Relaxed structures: PdPb2

Films of PdPb2 with (101) faces were cut to different thicknesses. Each has the bulk's composition, and bare surfaces. The in-plane lattice was held at the bulk's, and all atoms relaxed.

The (101) surface of PdPb2 (I4/mcm), 4.5 Å film, relaxed in PBE (VASP):
6
Lattice="5.7838 0 0 -1.5241 5.5794 0 0 0 16.0556" pbc="T T F"
Pb 2.088 4.586 6.488
Pb 4.988 2.046 7.182
Pd -0.878 5.163 7.215
Pd 0.878 3.668 8.841
Pb 2.32 1.206 8.874
Pb 3.696 4.245 9.568

The (101) surface of PdPb2 (I4/mcm), 6.8 Å film, relaxed in PBE (VASP):
9
Lattice="5.7838 0 0 -1.5241 5.5794 0 0 0 18.3224" pbc="T T F"
Pb 2.103 4.276 6.65
Pb 5.15 2.097 7.04
Pd -0.986 5.011 7.253
Pb 2.332 1.251 8.558
Pd 0.668 3.71 9.161
Pb 3.641 4.668 9.765
Pd 2.359 2.458 11.069
Pb -0.546 2.03 11.282
Pb 0.835 5.244 11.673
